Relaxed structures: Ge2As2Te5

Biaxial strain was applied to Ge2As2Te5 in the (0001) plane. Positive strain is tensile. Indices refer to the conventional cell of the ordered crystal (P-3m1). The atoms and the rest of the lattice relaxed, so that the only stress is the imposed one.

Ge2As2Te5 (P-3m1), -1.2% biaxial strain in the (0001) plane, relaxed in rev-vdW-DF2 (VASP):
{"group": "P-3m1", "cell": {"a": 4.103, "c": 16.89}, "sites": [["As", "2c", 0, 0, 0.1797], ["Ge", "2d", "1/3", "2/3", 0.6061], ["Te", "1b", 0, 0, 0.5], ["Te", "2d", "1/3", "2/3", 0.2905], ["Te", "2d", "1/3", "2/3", 0.9134]]}

Ge2As2Te5 (P-3m1), -2.4% biaxial strain in the (0001) plane, relaxed in rev-vdW-DF2 (VASP):
{"group": "P-3m1", "cell": {"a": 4.053, "c": 17.111}, "sites": [["As", "2c", 0, 0, 0.1809], ["Ge", "2d", "1/3", "2/3", 0.6057], ["Te", "1b", 0, 0, 0.5], ["Te", "2d", "1/3", "2/3", 0.2914], ["Te", "2d", "1/3", "2/3", 0.9121]]}

Ge2As2Te5 (P-3m1), -3.6% biaxial strain in the (0001) plane, relaxed in rev-vdW-DF2 (VASP):
{"group": "P-3m1", "cell": {"a": 4.003, "c": 17.336}, "sites": [["As", "2c", 0, 0, 0.182], ["Ge", "2d", "1/3", "2/3", 0.6053], ["Te", "1b", 0, 0, 0.5], ["Te", "2d", "1/3", "2/3", 0.2922], ["Te", "2d", "1/3", "2/3", 0.9108]]}

Ge2As2Te5 (P-3m1), -3.6% biaxial strain in the (0001) plane, other dimensions held, relaxed in rev-vdW-DF2 (VASP):
{"group": "P-3m1", "cell": {"a": 4.003, "c": 16.69}, "sites": [["As", "2c", 0, 0, 0.1769], ["Ge", "2d", "1/3", "2/3", 0.6068], ["Te", "1b", 0, 0, 0.5], ["Te", "2d", "1/3", "2/3", 0.2887], ["Te", "2d", "1/3", "2/3", 0.9192]]}
